Crystal record: Sr2MgWS6 (I4/m)

Sr2MgWS6 was built from Sr2MgWO6 (I4/m) by replacing O by S.

Method
The geometry is from PBEsol (VASP, 520 eV cutoff) under symmetry constraints. Single-point runs followed with r2SCAN (VASP). Values from the machine-learned potential PET-OMAD-S follow a separate relaxation.

Computing times, on virtual CPUs of a shared server
Method | k-points | One run
PBEsol (VASP) | 6×6×6 | 3.4 min on 2 CPUs
r2SCAN (VASP) | 6×6×6 | 5.9 min on 4 CPUs
PET-OMAD-S | n/a | under 1 s on 1 CPU
One run is the wall time to compute the 10-atom cell from scratch, at fixed geometry with those k-points, plus any analysis of its bands, orbitals and charges, which differs between methods.

A machine-learned potential finds that this structure, once disturbed, distorts and gains at least 15 meV per atom. Spin-orbit coupling is left out of the properties listed below, though the crystal holds W. The formation energy's elemental references include the S8 molecule.

Structure
The crystal is tetragonal (I4/m). Its primitive cell in POSCAR format:
Sr2MgWS6
1.0
5.0173 0 4.6158
5.0173 0 -4.6158
-5.0173 4.6158 0
S Mg Sr W
6 1 2 1
Direct
0.7405 0.7405 0
0.2595 0.2595 0
0.67 0.8179 0.4879
0.8179 0.33 0.1479
0.33 0.1821 0.5121
0.1821 0.67 0.8521
0 0 0
0.75 0.25 0.5
0.25 0.75 0.5
0.5 0.5 0

Sr has 8 S at 2.99 to 3.27 Å; Mg has 6 S at 2.46 to 2.60 Å; W has 6 S at 2.35 to 2.41 Å.

Properties
Band gap (eV): PBEsol gives 0.00, r2SCAN gives 0.24
Formation energy (eV/atom): PBEsol gives −1.233
Volume per atom (Å³): PBEsol gives 21.38, PET-OMAD-S gives 21.42

It has no band gap in PBEsol.

Stability
At 0 K, PET-OMAD-S finds it unstable against strain.